Relaxed structures: HfSe3

Sheets with different numbers of (001) layers were taken from layered HfSe3, stacked as in the bulk. Each sheet stands free in vacuum, and its atoms and in-plane lattice relaxed.

A sheet of HfSe3 (P21/m), 1 layer, relaxed in HSE06+D3 (VASP):
8
Lattice="3.7107 0 0 0 5.3797 0 0 0 19.3147" pbc="T T F"
Se 2.783 0.422 6.587
Se 2.783 3.459 6.587
Hf 0.928 4.63 8.193
Se 0.928 1.94 9.166
Se 2.783 4.63 10.149
Hf 2.783 1.94 11.122
Se 0.928 0.769 12.727
Se 0.928 3.112 12.727

A sheet of HfSe3 (P21/m), 1 layer, relaxed in rVV10 (our DFT code):
8
Lattice="3.773 0 0 0 5.4875 0 0 0 19.3147" pbc="T T F"
Se 2.83 0.444 6.532
Se 2.83 3.515 6.532
Hf 0.943 4.723 8.161
Se 0.943 1.979 9.154
Se 2.83 4.723 10.161
Hf 2.83 1.979 11.154
Se 0.943 0.771 12.783
Se 0.943 3.188 12.783

A sheet of HfSe3 (P21/m), 1 layer, relaxed in r2SCAN+D3(BJ) (our DFT code):
8
Lattice="3.7265 0 0 0 5.4172 0 0 0 19.3147" pbc="T T F"
Se 2.795 0.423 6.576
Se 2.795 3.485 6.576
Hf 0.932 4.663 8.19
Se 0.932 1.954 9.162
Se 2.795 4.663 10.153
Hf 2.795 1.954 11.125
Se 0.932 0.776 12.739
Se 0.932 3.132 12.739

A sheet of HfSe3 (P21/m), 2 layers, relaxed in HSE06+D3 (VASP):
16
Lattice="3.7105 0 0 0 5.3732 0 0 0 28.7692" pbc="T T F"
Se 2.783 0.422 6.547
Se 2.783 3.452 6.545
Hf 0.928 4.623 8.152
Se 0.928 1.937 9.124
Se 2.783 4.623 10.108
Hf 2.783 1.937 11.08
Se 0.928 0.756 12.669
Se 0.928 3.099 12.694
Se 2.783 1.623 16.101
Se 2.783 4.654 16.075
Hf 0.928 0.442 17.689
Se 0.928 3.13 18.661
Se 2.783 0.442 19.645
Hf 2.783 3.13 20.617
Se 0.928 1.958 22.223
Se 0.928 4.301 22.224

A sheet of HfSe3 (P21/m), 2 layers, relaxed in rVV10 (our DFT code):
16
Lattice="3.7728 0 0 0 5.4801 0 0 0 28.7692" pbc="T T F"
Se 2.83 0.454 6.533
Se 2.83 3.516 6.529
Hf 0.943 4.723 8.159
Se 0.943 1.986 9.153
Se 2.83 4.723 10.162
Hf 2.83 1.986 11.157
Se 0.943 0.753 12.75
Se 0.943 3.176 12.811
Se 2.83 1.674 16.019
Se 2.83 4.731 15.958
Hf 0.943 0.44 17.612
Se 0.943 3.184 18.608
Se 2.83 0.441 19.616
Hf 2.83 3.183 20.61
Se 0.943 1.973 22.236
Se 0.943 4.391 22.24

A sheet of HfSe3 (P21/m), 2 layers, relaxed in r2SCAN+D3(BJ) (our DFT code):
16
Lattice="3.7259 0 0 0 5.4093 0 0 0 28.7692" pbc="T T F"
Se 2.794 0.424 6.613
Se 2.794 3.479 6.609
Hf 0.931 4.654 8.226
Se 0.931 1.951 9.197
Se 2.794 4.653 10.189
Hf 2.794 1.951 11.16
Se 0.931 0.755 12.747
Se 0.931 3.109 12.794
Se 2.794 1.64 16.022
Se 2.794 4.695 15.975
Hf 0.931 0.445 17.61
Se 0.931 3.152 18.58
Se 2.794 0.444 19.572
Hf 2.794 3.151 20.544
Se 0.931 1.971 22.156
Se 0.931 4.326 22.16

A sheet of HfSe3 (P21/m), 3 layers, relaxed in HSE06+D3 (VASP):
24
Lattice="3.7099 0 0 0 5.372 0 0 0 38.2238" pbc="T T F"
Se 2.782 0.422 6.499
Se 2.782 3.45 6.498
Hf 0.927 4.622 8.104
Se 0.927 1.937 9.077
Se 2.782 4.622 10.061
Hf 2.782 1.937 11.033
Se 0.927 0.755 12.622
Se 0.927 3.098 12.648
Se 2.782 4.652 16.033
Se 2.782 1.622 16.061
Hf 0.927 0.44 17.648
Se 0.927 3.128 18.618
Se 2.782 0.44 19.605
Hf 2.782 3.128 20.575
Se 0.927 1.946 22.163
Se 0.927 4.288 22.19
Se 2.782 0.47 25.576
Se 2.782 2.813 25.602
Hf 0.927 1.631 27.191
Se 0.927 4.319 28.163
Se 2.782 1.632 29.147
Hf 2.782 4.319 30.12
Se 0.927 0.118 31.726
Se 0.927 3.146 31.725

A sheet of HfSe3 (P21/m), 3 layers, relaxed in rVV10 (our DFT code):
24
Lattice="3.7731 0 0 0 5.4788 0 0 0 38.2238" pbc="T T F"
Se 2.83 0.454 6.534
Se 2.83 3.515 6.53
Hf 0.943 4.722 8.16
Se 0.943 1.986 9.155
Se 2.83 4.722 10.162
Hf 2.83 1.986 11.159
Se 0.943 0.753 12.751
Se 0.943 3.175 12.813
Se 2.83 1.682 16.022
Se 2.83 4.738 15.957
Hf 0.943 0.447 17.612
Se 0.943 3.192 18.607
Se 2.83 0.447 19.617
Hf 2.83 3.193 20.612
Se 0.943 1.957 22.202
Se 0.943 4.38 22.267
Se 2.83 0.464 25.411
Se 2.83 2.886 25.473
Hf 0.943 1.653 27.065
Se 0.943 4.396 28.061
Se 2.83 1.654 29.069
Hf 2.83 4.395 30.064
Se 0.943 0.124 31.694
Se 0.943 3.185 31.69

A sheet of HfSe3 (P21/m), 3 layers, relaxed in r2SCAN+D3(BJ) (our DFT code):
24
Lattice="3.7254 0 0 0 5.4061 0 0 0 38.2238" pbc="T T F"
Se 2.794 0.424 6.636
Se 2.794 3.475 6.632
Hf 0.931 4.651 8.249
Se 0.931 1.949 9.221
Se 2.794 4.65 10.213
Hf 2.794 1.949 11.184
Se 0.931 0.754 12.772
Se 0.931 3.108 12.819
Se 2.794 4.691 16.01
Se 2.794 1.638 16.058
Hf 0.931 0.443 17.646
Se 0.931 3.15 18.615
Se 2.794 0.441 19.609
Hf 2.794 3.148 20.578
Se 0.931 1.952 22.166
Se 0.931 4.305 22.214
Se 2.794 0.483 25.405
Se 2.794 2.837 25.452
Hf 0.931 1.642 27.04
Se 0.931 4.347 28.011
Se 2.794 1.642 29.003
Hf 2.794 4.346 29.975
Se 0.931 0.116 31.592
Se 0.931 3.167 31.588
